Relaxed structures: In4P2AsSb

Biaxial strain was applied to In4P2AsSb in the (0001) plane. Positive strain is tensile. Indices refer to the conventional cell of the ordered crystal (R3m). The atoms and the rest of the lattice relaxed, so that the only stress is the imposed one.

In4P2AsSb (R3m), relaxed in LAK (VASP):
{"group": "R3m", "cell": {"a": 4.393, "c": 43.212}, "sites": [["As", "3a", 0, 0, 0.9965], ["In", "3a", 0, 0, 0.0584], ["In", "3a", 0, 0, 0.3089], ["In", "3a", 0, 0, 0.5637], ["In", "3a", 0, 0, 0.8184], ["P", "3a", 0, 0, 0.2488], ["P", "3a", 0, 0, 0.5035], ["Sb", "3a", 0, 0, 0.7518]]}

In4P2AsSb (R3m), relaxed in PBE+D3 (CP2K):
{"group": "R3m", "cell": {"a": 4.352, "c": 42.754}, "sites": [["As", "3a", 0, 0, 0.9964], ["In", "3a", 0, 0, 0.0584], ["In", "3a", 0, 0, 0.3089], ["In", "3a", 0, 0, 0.5637], ["In", "3a", 0, 0, 0.8185], ["P", "3a", 0, 0, 0.2486], ["P", "3a", 0, 0, 0.5034], ["Sb", "3a", 0, 0, 0.752]]}

In4P2AsSb (R3m), -0.8% biaxial strain in the (0001) plane, relaxed in PBE (VASP):
{"group": "R3m", "cell": {"a": 4.335, "c": 43.192}, "sites": [["As", "3a", 0, 0, 0.0034], ["In", "3a", 0, 0, 0.1817], ["In", "3a", 0, 0, 0.4364], ["In", "3a", 0, 0, 0.6913], ["In", "3a", 0, 0, 0.9418], ["P", "3a", 0, 0, 0.4964], ["P", "3a", 0, 0, 0.7511], ["Sb", "3a", 0, 0, 0.2479]]}

In4P2AsSb (R3m), -0.8% biaxial strain in the (0001) plane, relaxed in LAK (VASP):
{"group": "R3m", "cell": {"a": 4.358, "c": 43.391}, "sites": [["As", "3a", 0, 0, 0.0034], ["In", "3a", 0, 0, 0.1817], ["In", "3a", 0, 0, 0.4365], ["In", "3a", 0, 0, 0.6912], ["In", "3a", 0, 0, 0.9419], ["P", "3a", 0, 0, 0.4963], ["P", "3a", 0, 0, 0.7511], ["Sb", "3a", 0, 0, 0.248]]}

In4P2AsSb (R3m), -0.8% biaxial strain in the (0001) plane, relaxed in PBE+D3 (CP2K):
{"group": "R3m", "cell": {"a": 4.317, "c": 42.96}, "sites": [["As", "3a", 0, 0, 0.0034], ["In", "3a", 0, 0, 0.1816], ["In", "3a", 0, 0, 0.4364], ["In", "3a", 0, 0, 0.6912], ["In", "3a", 0, 0, 0.9418], ["P", "3a", 0, 0, 0.4965], ["P", "3a", 0, 0, 0.7512], ["Sb", "3a", 0, 0, 0.2478]]}

In4P2AsSb (R3m), +0.8% biaxial strain in the (0001) plane, relaxed in PBE (VASP):
{"group": "R3m", "cell": {"a": 4.405, "c": 42.806}, "sites": [["As", "3a", 0, 0, 0.0037], ["In", "3a", 0, 0, 0.1814], ["In", "3a", 0, 0, 0.4362], ["In", "3a", 0, 0, 0.6909], ["In", "3a", 0, 0, 0.9415], ["P", "3a", 0, 0, 0.4967], ["P", "3a", 0, 0, 0.7514], ["Sb", "3a", 0, 0, 0.2483]]}

In4P2AsSb (R3m), +0.8% biaxial strain in the (0001) plane, relaxed in LAK (VASP):
{"group": "R3m", "cell": {"a": 4.428, "c": 43.041}, "sites": [["As", "3a", 0, 0, 0.9964], ["In", "3a", 0, 0, 0.0586], ["In", "3a", 0, 0, 0.3091], ["In", "3a", 0, 0, 0.5639], ["In", "3a", 0, 0, 0.8184], ["P", "3a", 0, 0, 0.2487], ["P", "3a", 0, 0, 0.5034], ["Sb", "3a", 0, 0, 0.7515]]}

In4P2AsSb (R3m), +0.8% biaxial strain in the (0001) plane, relaxed in PBE+D3 (CP2K):
{"group": "R3m", "cell": {"a": 4.387, "c": 42.551}, "sites": [["As", "3a", 0, 0, 0.9963], ["In", "3a", 0, 0, 0.0586], ["In", "3a", 0, 0, 0.3091], ["In", "3a", 0, 0, 0.5639], ["In", "3a", 0, 0, 0.8187], ["P", "3a", 0, 0, 0.2485], ["P", "3a", 0, 0, 0.5032], ["Sb", "3a", 0, 0, 0.7518]]}

In4P2AsSb (R3m), +1.6% biaxial strain in the (0001) plane, relaxed in PBE (VASP):
{"group": "R3m", "cell": {"a": 4.44, "c": 42.618}, "sites": [["As", "3a", 0, 0, 0.0038], ["In", "3a", 0, 0, 0.1813], ["In", "3a", 0, 0, 0.436], ["In", "3a", 0, 0, 0.6907], ["In", "3a", 0, 0, 0.9413], ["P", "3a", 0, 0, 0.4969], ["P", "3a", 0, 0, 0.7515], ["Sb", "3a", 0, 0, 0.2485]]}

In4P2AsSb (R3m), +1.6% biaxial strain in the (0001) plane, relaxed in LAK (VASP):
{"group": "R3m", "cell": {"a": 4.463, "c": 42.86}, "sites": [["As", "3a", 0, 0, 0.0037], ["In", "3a", 0, 0, 0.1815], ["In", "3a", 0, 0, 0.436], ["In", "3a", 0, 0, 0.6907], ["In", "3a", 0, 0, 0.9411], ["P", "3a", 0, 0, 0.4968], ["P", "3a", 0, 0, 0.7514], ["Sb", "3a", 0, 0, 0.2487]]}

In4P2AsSb (R3m), +1.6% biaxial strain in the (0001) plane, relaxed in PBE+D3 (CP2K):
{"group": "R3m", "cell": {"a": 4.422, "c": 42.347}, "sites": [["As", "3a", 0, 0, 0.0039], ["In", "3a", 0, 0, 0.1811], ["In", "3a", 0, 0, 0.4359], ["In", "3a", 0, 0, 0.6908], ["In", "3a", 0, 0, 0.9412], ["P", "3a", 0, 0, 0.497], ["P", "3a", 0, 0, 0.7517], ["Sb", "3a", 0, 0, 0.2484]]}

In4P2AsSb (R3m), +1.6% biaxial strain in the (0001) plane, other dimensions held, relaxed in PBE (VASP):
{"group": "R3m", "cell": {"a": 4.44, "c": 42.996}, "sites": [["As", "3a", 0, 0, 0.0037], ["In", "3a", 0, 0, 0.1814], ["In", "3a", 0, 0, 0.4362], ["In", "3a", 0, 0, 0.6909], ["In", "3a", 0, 0, 0.9414], ["P", "3a", 0, 0, 0.4967], ["P", "3a", 0, 0, 0.7513], ["Sb", "3a", 0, 0, 0.2485]]}

In4P2AsSb (R3m), +1.6% biaxial strain in the (0001) plane, other dimensions held, relaxed in LAK (VASP):
{"group": "R3m", "cell": {"a": 4.463, "c": 43.209}, "sites": [["As", "3a", 0, 0, 0.0036], ["In", "3a", 0, 0, 0.1816], ["In", "3a", 0, 0, 0.4362], ["In", "3a", 0, 0, 0.6908], ["In", "3a", 0, 0, 0.9412], ["P", "3a", 0, 0, 0.4967], ["P", "3a", 0, 0, 0.7513], ["Sb", "3a", 0, 0, 0.2486]]}

In4P2AsSb (R3m), +1.6% biaxial strain in the (0001) plane, other dimensions held, relaxed in PBE+D3 (CP2K):
{"group": "R3m", "cell": {"a": 4.422, "c": 42.754}, "sites": [["As", "3a", 0, 0, 0.0037], ["In", "3a", 0, 0, 0.1813], ["In", "3a", 0, 0, 0.4361], ["In", "3a", 0, 0, 0.6908], ["In", "3a", 0, 0, 0.9413], ["P", "3a", 0, 0, 0.4968], ["P", "3a", 0, 0, 0.7515], ["Sb", "3a", 0, 0, 0.2484]]}
